Crystal record: LaRh2Zn3 (P6/mmm)

The starting structure is a calculated one from the Open Quantum Materials Database.

Method
We optimised the atoms and lattice with plane-wave r2SCAN in our DFT code, keeping the symmetry. For comparison we relaxed it with PBEsol (our DFT code).

Computing times, on virtual CPUs of a shared Intel Xeon server
Method | k-points | One run
r2SCAN (our DFT code) | 8×8×9 | 42 s on 1 CPU
PBEsol (our DFT code) | 8×8×9 | 35 s on 1 CPU
r2SCAN+SOC (our DFT code) | 8×8×9 | 69 s on 1 CPU
HSE06 (our DFT code) | 7×7×7 | 65 s on 4 CPUs
sX-LDA (VASP) | 6×6×8 | not given
PBEsol+DMFT (w2dynamics) | 12×10×10 | not given
One run is the wall time to compute the 6-atom cell from scratch, at fixed geometry with those k-points, plus any analysis of its bands, orbitals and charges, which differs between methods. sX-LDA (VASP) takes its exact exchange from every second k-point along each axis. DMFT's k-points and times are for primitive cells, which can have fewer atoms, and one run covers its bands and all the iterations of its loop.

The plasma energy is the unscreened one, from the bands' slopes on the Fermi surface, which was sampled on a fine grid of its own, and not on the k-mesh. It is not the plasmon's energy, which is shifted by transitions between bands. Among metals that have been measured, Drude fits to optical data mostly come within 10% of such values for simple and noble metals. They are up to about 40% lower for transition metals and their compounds, and lower still for strongly correlated ones. The mean over directions is a root mean square. The resistivity is only the part that phonons cause in a perfect, ordered crystal, by the Boltzmann equation with harmonic phonons and no thermal expansion. In tests, half of 74 compounds measured 1.1 to 2 times r2SCAN's value, or 1.2 to 2.1 times PBEsol's, in part from their defects. A quarter measured more, carbides often several times as much, and a few about a third less than was computed. The mean over directions is the inverse of the mean conductivity, and is near a polycrystal's value.

Structure
data_LaRh2Zn3
_symmetry_space_group_name_H-M 'P6/mmm'
_symmetry_Int_Tables_number 191
_cell_length_a 5.421
_cell_length_b 5.421
_cell_length_c 4.11
_cell_angle_alpha 90
_cell_angle_beta 90
_cell_angle_gamma 120
loop_
_atom_site_label
_atom_site_fract_x
_atom_site_fract_y
_atom_site_fract_z
Zn1 0 0.5 0.5
Rh1 0.3333 0.6667 0
La1 0 0 0

Stability
At 0 K, r2SCAN finds no imaginary vibration in a supercell of 72 atoms.

Properties
Property | Method and value
Formation energy (eV/atom) | r2SCAN gives −0.571, PBEsol gives −0.508
Volume per atom (Å³) | r2SCAN gives 17.43, PBEsol gives 17.02
Resistivity from phonons at 300 K (mean over directions), in μΩ cm | r2SCAN gives 21.2, PBEsol gives 20.8
Drude plasma energy (mean over directions), in eV | r2SCAN gives 4.65, PBEsol gives 4.49

It has no band gap in r2SCAN. It has none in HSE06 or sX-LDA either. Dynamical mean-field theory (PBEsol+DMFT in w2dynamics; U = 4.5 eV and J = 0.67 eV on Rh d; no 4f states) describes the paramagnet at 600 K. Such results depend on U and J. The paramagnet is a Fermi liquid. It has a mass enhancement of 1.1 and no large unscreened d moment.